Crystal record: SbAlNP (P2221)

This crystal was derived from GaAlNP (P2221; itself made from GaP by substitution) by replacing Ga by Sb.

Structure relaxed by r2SCAN in our DFT code. Relaxed separately: PBEsol (our DFT code) and the machine-learned potential PET-OMAD-S.

Computing times, on virtual CPUs of a shared AMD EPYC server
Method | k-points | One run
r2SCAN (our DFT code) | 7×7×7 | 78 s on 1 CPU
r2SCAN (VASP) | 7×7×7 | not given
PBEsol (our DFT code) | 7×7×7 | 48 s on 1 CPU
r2SCAN+rVV10 (VASP) | 7×7×7 | not given
MGGAC (VASP) | 7×7×7 | not given
HSE06 (our DFT code) | 6×6×6 | 90 s on 4 CPUs
PET-OMAD-S | n/a | under 1 s on 1 CPU
One run is the wall time to compute the 8-atom cell from scratch, at fixed geometry with those k-points, plus any analysis of its bands, orbitals and charges, which differs between methods.

A machine-learned potential finds that this structure, once disturbed, distorts and gains at least 102 meV per atom. The formation energy's elemental references include orthorhombic P. The density of states is a broadened average over interpolated bands, and can be 20% or more from the value at the Fermi level itself.

The crystal is orthorhombic (P2221). Its primitive cell in JSON:
{"lattice_angstrom": [[5.636, 0.0, 0.0], [0.0, 5.0451, 0.0], [0.0, 0.0, 5.1818]], "species": ["N", "N", "Al", "Al", "P", "P", "Sb", "Sb"], "fractional": [[0.8414, 0.0, 0.0], [0.1586, 0.0, 0.5], [0.0, 0.8103, 0.75], [0.0, 0.1897, 0.25], [0.2405, 0.5, 0.0], [0.7595, 0.5, 0.5], [0.5, 0.1682, 0.75], [0.5, 0.8318, 0.25]]}

Property | Method and value
Formation energy (eV/atom) | r2SCAN gives −0.148, PBEsol gives −0.118, PET-OMAD-S gives −0.125
Volume per atom (Å³) | r2SCAN gives 18.42, PBEsol gives 18.23, PET-OMAD-S gives 18.09
Density of states at E_F (states/eV per atom) | r2SCAN gives 0.12, PBEsol gives 0.15
Highest phonon at Γ (cm⁻¹) | PBEsol gives 775, PET-OMAD-S gives 757

It has no band gap in r2SCAN. It has none in HSE06 either.

At 0 K, PBEsol finds it unstable, with imaginary vibration at the zone centre (down to 159i cm⁻¹).